Relaxed structures: C12H14N4O6Zn

In C12H14N4O6Zn, every Zn atom was replaced by Cd or Hg. Each began in the structure of C12H14N4O6Zn, and the atoms and the lattice relaxed within its symmetry.

C12H14N4O6Cd (P-1), relaxed in rVV10:
{"group": "P-1", "cell": {"a": 4.943, "b": 6.393, "c": 12.668, "alpha": 104.44, "beta": 90.25, "gamma": 111.3}, "sites": [["C", "2i", 0.0139, 0.6248, 0.274], ["C", "2i", 0.0586, 0.6276, 0.1652], ["C", "2i", 0.1452, 0.2349, 0.6571], ["C", "2i", 0.2322, 0.3554, 0.2568], ["C", "2i", 0.2707, 0.3564, 0.147], ["C", "2i", 0.4036, 0.2016, 0.0767], ["Cd", "1g", 0, 0.5, 0.5], ["H", "2i", 0.0155, 0.2634, 0.8719], ["H", "2i", 0.2321, 0.0496, 0.0212], ["H", "2i", 0.3085, 0.2499, 0.2958], ["H", "2i", 0.3916, 0.9483, 0.62], ["H", "2i", 0.4135, 0.1593, 0.4695], ["H", "2i", 0.4469, 0.7048, 0.9748], ["H", "2i", 0.4813, 0.8646, 0.8734], ["N", "2i", 0.1056, 0.4885, 0.3188], ["N", "2i", 0.185, 0.4952, 0.102], ["O", "2i", 0.179, 0.2511, 0.5589], ["O", "2i", 0.2383, 0.1158, 0.7023], ["O", "2i", 0.4379, 0.8087, 0.583]]}

C12H14N4O6Hg (P-1), relaxed in rVV10:
{"group": "P-1", "cell": {"a": 5.012, "b": 6.417, "c": 12.534, "alpha": 102.74, "beta": 92.18, "gamma": 112.29}, "sites": [["C", "2i", 0.0865, 0.2362, 0.6619], ["C", "2i", 0.0876, 0.3474, 0.1483], ["C", "2i", 0.1358, 0.3586, 0.261], ["C", "2i", 0.2002, 0.8086, 0.9198], ["C", "2i", 0.3869, 0.3787, 0.7281], ["C", "2i", 0.4415, 0.3892, 0.84], ["H", "2i", 0.0362, 0.7398, 0.6967], ["H", "2i", 0.183, 0.9607, 0.9752], ["H", "2i", 0.2657, 0.7151, 0.9723], ["H", "2i", 0.2662, 0.8665, 0.5399], ["H", "2i", 0.2684, 0.2891, 0.881], ["H", "2i", 0.3684, 0.8732, 0.8677], ["H", "2i", 0.439, 0.0336, 0.3682], ["Hg", "1h", 0.5, 0.5, 0.5], ["N", "2i", 0.3004, 0.4755, 0.0985], ["N", "2i", 0.396, 0.4943, 0.3204], ["O", "2i", 0.0536, 0.2428, 0.5616], ["O", "2i", 0.11, 0.8739, 0.2873], ["O", "2i", 0.3681, 0.8362, 0.6]]}

C12H14N4O6Hg (P-1), held on the lattice of C12H14N4O6Zn, relaxed in r2SCAN+D3(BJ):
{"group": "P-1", "cell": {"a": 5.047, "b": 6.318, "c": 12.144, "alpha": 104.9, "beta": 90.48, "gamma": 111.83}, "sites": [["C", "2i", 0.0075, 0.6278, 0.2709], ["C", "2i", 0.0615, 0.6251, 0.1588], ["C", "2i", 0.1559, 0.2318, 0.6643], ["C", "2i", 0.2204, 0.3591, 0.2621], ["C", "2i", 0.266, 0.3547, 0.1485], ["C", "2i", 0.3994, 0.197, 0.0804], ["H", "2i", 0.0064, 0.2683, 0.8828], ["H", "2i", 0.2355, 0.0433, 0.0198], ["H", "2i", 0.291, 0.2564, 0.3057], ["H", "2i", 0.4064, 0.9669, 0.6332], ["H", "2i", 0.41, 0.1343, 0.463], ["H", "2i", 0.447, 0.7085, 0.9702], ["H", "2i", 0.4973, 0.8688, 0.8646], ["Hg", "1g", 0, 0.5, 0.5], ["N", "2i", 0.0922, 0.4946, 0.3208], ["N", "2i", 0.1877, 0.4901, 0.098], ["O", "2i", 0.1997, 0.2434, 0.5638], ["O", "2i", 0.2418, 0.1202, 0.7175], ["O", "2i", 0.4643, 0.834, 0.5964]]}

C12H14N4O6Hg (P-1), held on the lattice of C12H14N4O6Zn, relaxed in rVV10:
{"group": "P-1", "cell": {"a": 5.064, "b": 6.372, "c": 12.145, "alpha": 104.73, "beta": 90.47, "gamma": 112.21}, "sites": [["C", "2i", 0.0107, 0.6314, 0.2691], ["C", "2i", 0.0679, 0.63, 0.1566], ["C", "2i", 0.1535, 0.2291, 0.6665], ["C", "2i", 0.2205, 0.3608, 0.2604], ["C", "2i", 0.2677, 0.357, 0.1463], ["C", "2i", 0.3992, 0.1987, 0.0781], ["H", "2i", 0.0029, 0.7376, 0.1148], ["H", "2i", 0.233, 0.0455, 0.0169], ["H", "2i", 0.2896, 0.2577, 0.3043], ["H", "2i", 0.4057, 0.1326, 0.4625], ["H", "2i", 0.4094, 0.967, 0.6354], ["H", "2i", 0.4449, 0.7068, 0.9729], ["H", "2i", 0.4992, 0.8682, 0.8665], ["Hg", "1g", 0, 0.5, 0.5], ["N", "2i", 0.0935, 0.4969, 0.3192], ["N", "2i", 0.1929, 0.4943, 0.0956], ["O", "2i", 0.1998, 0.2406, 0.565], ["O", "2i", 0.238, 0.1165, 0.7204], ["O", "2i", 0.4728, 0.8365, 0.5996]]}
